Relaxed structures: Cs2NaYCl6

In Cs2NaYCl6, every Na atom was replaced by Li, K or Ag. Each began in the structure of Cs2NaYCl6, and the atoms and the lattice relaxed within its symmetry.

Cs2KYCl6 (Fm-3m), unstable to distortion according to a learned potential, relaxed in PBEsol (VASP):
{"group": "Fm-3m", "cell": {"a": 11.087}, "sites": [["Cl", "24e", 0, 0, 0.2346], ["Cs", "8c", 0.25, 0.25, 0.25], ["K", "4b", 0, 0, 0.5], ["Y", "4a", 0, 0, 0]]}

Cs2AgYCl6 (Fm-3m), held on the lattice of Cs2NaYCl6, relaxed in PBEsol (VASP):
{"group": "Fm-3m", "cell": {"a": 10.657}, "sites": [["Ag", "4b", 0, 0, 0.5], ["Cl", "24e", 0, 0, 0.2457], ["Cs", "8c", 0.25, 0.25, 0.25], ["Y", "4a", 0, 0, 0]]}
